Relaxed structures: Ga2AlPAs2

Films of Ga2AlPAs2 with (010) faces were cut to different thicknesses. Each has the bulk's composition, and bare surfaces. Indices refer to the conventional cell of the ordered crystal (Imm2). The in-plane lattice was held at the bulk's, and all atoms relaxed.

The (010) surface of Ga2AlPAs2 (Imm2), 6.0 Å film, relaxed in PBE (VASP):
6
Lattice="4.0051 0 0 0 5.6578 0 0 0 16.9756" pbc="T T F"
As 2.003 1.43 6.256
Ga 0 0.185 6.915
Al 2.003 2.641 8.488
P 0 4.03 8.488
Ga 0 0.185 10.061
As 2.003 1.43 10.72

The (010) surface of Ga2AlPAs2 (Imm2), 12.0 Å film, relaxed in PBE (VASP):
12
Lattice="4.0051 0 0 0 5.6578 0 0 0 22.9824" pbc="T T F"
As 2.003 1.476 6.26
Ga 0 0.296 7.024
Al 2.003 2.788 8.381
P 0 4.124 8.514
As 2.003 1.344 10.428
Ga 0 5.529 10.482
Ga 2.003 2.7 12.5
As 0 4.173 12.554
P 2.003 1.295 14.469
Al 0 5.617 14.602
Ga 2.003 3.125 15.958
As 0 4.305 16.723

The (010) surface of Ga2AlPAs2 (Imm2), 18.0 Å film, relaxed in PBE (VASP):
18
Lattice="4.0051 0 0 0 5.6578 0 0 0 28.9892" pbc="T T F"
As 2.003 1.508 6.259
Ga 0 0.323 7.013
Al 2.003 2.812 8.387
P 0 4.151 8.503
As 2.003 1.378 10.444
Ga 0 5.565 10.461
Ga 2.003 2.73 12.532
As 0 4.187 12.518
Al 0 0.02 14.495
P 2.003 1.349 14.495
Ga 2.003 2.73 16.458
As 0 4.187 16.471
As 2.003 1.378 18.545
Ga 0 5.565 18.528
P 0 4.151 20.487
Al 2.003 2.812 20.602
Ga 0 0.323 21.976
As 2.003 1.508 22.73
